Relaxed structures: InBO3

In InBO3, a fraction x of the B atoms was replaced by Al. Every composition used one cell of 10 atoms with 2 of these sites, and the atoms and the lattice relaxed.

InBO3 (R-3c), relaxed in revTPSS (VASP):
{"group": "R-3c", "cell": {"a": 4.882, "c": 15.577}, "sites": [["B", "6a", 0, 0, 0.25], ["In", "6b", 0, 0, 0], ["O", "18e", 0, 0.2841, 0.25]]}

In2AlBO6 (R32), unstable to distortion according to a learned potential, relaxed in revTPSS (VASP):
{"group": "R32", "cell": {"a": 5.097, "c": 15.35}, "sites": [["Al", "3b", 0, 0, 0.5], ["B", "3a", 0, 0, 0], ["In", "6c", 0, 0, 0.2517], ["O", "9d", 0, 0.7234, 0], ["O", "9e", 0, 0.3324, 0.5]]}

InAlO3 (R-3c), unstable to distortion according to a learned potential, relaxed in PBE (VASP):
{"group": "R-3c", "cell": {"a": 5.338, "c": 15.016}, "sites": [["Al", "6a", 0, 0, 0.25], ["In", "6b", 0, 0, 0], ["O", "18e", 0, 0.3252, 0.25]]}
